Trigonal Sn3AsO4F3 from first principles

Sn3AsO4F3 was modelled from Sn3PO4F3 (R3) by replacing P by As.

We optimised the atoms and lattice with plane-wave r2SCAN, keeping the symmetry. We then ran the hybrid HSE06 on the result. For comparison we relaxed it with PBEsol and the machine-learned potential SevenNet-0.

Computing times, on virtual CPUs of a shared AMD EPYC server
Method | k-points | One run
r2SCAN | 6×6×6 | 1.9 min on 1 CPU
PBEsol | 6×6×6 | 62 s on 1 CPU
r2SCAN+rVV10 | 6×6×6 | 59 s on 1 CPU
DD-r2SCANH | 4×4×4 | 2.5 min on 2 CPUs
HSE06 | 4×4×4 | 83 s on 2 CPUs
SevenNet-0 | n/a | under 1 s on 1 CPU
One run is the wall time to compute the 11-atom cell from scratch, at fixed geometry with those k-points, plus any analysis of its bands, orbitals and charges, which differs between methods. One run of DD-r2SCANH leaves out the run for its permittivity. Semilocal runs correct the energies, forces and stresses of HSE06 for a coarse k-mesh, and a single run's time leaves them out.

The HSE06 k-mesh is coarse, which can put its gap about 0.05 eV off.

{"space_group": "R3 (No. 146, hexagonal axes)", "abc_angstrom": [12.147, 12.147, 4.745], "angles": [90, 90, 120], "sites": [["O", "3a", 0, 0, 0.5325], ["O", "9b", 0.1518, 0.0554, 0.072], ["F", "9b", 0.0645, 0.4629, 0.2709], ["As", "3a", 0, 0, 0.1733], ["Sn", "9b", 0.5456, 0.0937, 0.0101]]}

Sn has 2 F at 2.08 to 2.23 and 1 O at 2.10 Å; As has 4 O at 1.69 to 1.70 Å.

Property | Method and value
Band gap (eV) | r2SCAN gives 4.03, HSE06 gives 4.64, PBEsol gives 3.36
Formation energy (eV/atom) | r2SCAN gives −1.808, PBEsol gives −1.702, SevenNet-0 gives −1.716
Volume per atom (Å³) | r2SCAN gives 18.37, PBEsol gives 18.06, SevenNet-0 gives 19.85
Mean static permittivity | r2SCAN gives 16.5, PBEsol gives 18.2
Bulk modulus (GPa) | PBEsol gives 12, SevenNet-0 gives 9
Harmonic-mean electron mass (m_e) | r2SCAN gives 1.078, HSE06 gives 1.000, PBEsol gives 0.991

The hybrid DD-r2SCANH in a DFT program disagrees on the band gap, giving 5.87 eV.

At 0 K, r2SCAN finds no imaginary vibration at the zone centre.